Crystal record: LuSbTe (I4/mmm)

LuSbTe was modelled from ScAsSe (I4/mmm) by replacing As by Sb, then replacing Sc by Lu, then replacing Se by Te.

Method
The geometry is from PBEsol (our DFT code, 420 eV cutoff) under symmetry constraints. Values from the hybrid HSE06 (our DFT code), the hybrid CAM-B3LYP+SOC (our DFT code) and the machine-learned potential MACE-MPA-0 follow a separate relaxation.

Computing times, on virtual CPUs of a shared AMD EPYC server
Method | k-points | One run
PBEsol (our DFT code) | 9×9×9 | 60 s on 1 CPU
r2SCAN (VASP) | 9×9×9 | not given
mBEEF (VASP) | 9×9×9 | not given
HSE06 (our DFT code) | 9×9×9 | 56 s on 16 CPUs
CAM-B3LYP+SOC (our DFT code) | 4×4×4 | 2.8 min on 6 CPUs
MACE-MPA-0 | n/a | under 1 s on 1 CPU
One run is the wall time to compute the 6-atom cell from scratch, at fixed geometry with those k-points, plus any analysis of its bands, orbitals and charges, which differs between methods. Semilocal runs correct the energies, forces and stresses of CAM-B3LYP+SOC (our DFT code) for a coarse k-mesh, and a single run's time leaves them out.

CAM-B3LYP is a long-range-corrected hybrid that was made for molecules, and leaves out a solid's screening.

Structure
data_LuSbTe
_symmetry_space_group_name_H-M 'I4/mmm'
_symmetry_Int_Tables_number 139
_cell_length_a 4.169
_cell_length_b 4.169
_cell_length_c 18.098
_cell_angle_alpha 90
_cell_angle_beta 90
_cell_angle_gamma 90
loop_
_atom_site_label
_atom_site_fract_x
_atom_site_fract_y
_atom_site_fract_z
Lu1 0 0 0.1392
Sb1 0 0.5 0
Te1 0 0 0.3105

Properties
Property | PBEsol | HSE06 | CAM-B3LYP+SOC | MACE-MPA-0
Formation energy (eV/atom) | −0.974 | −1.121 | n/a | −0.962
Volume per atom (Å³) | 26.22 | 27.19 | 27.74 | 27.63
Bulk modulus (GPa) | 69 | n/a | n/a | 62
Shear modulus (GPa) | 36 | n/a | n/a | 32
Debye temperature from elasticity (K) | 225 | n/a | n/a | 214
Highest TO phonon at Γ (cm⁻¹) | 132 | 132 | n/a | 112

It has no band gap in PBEsol. It has none in HSE06 either.

Stability
At 0 K, PBEsol finds no imaginary vibration at the zone centre, though r2SCAN in the program VASP finds it unstable, with imaginary vibration at the zone centre (down to 41i cm⁻¹).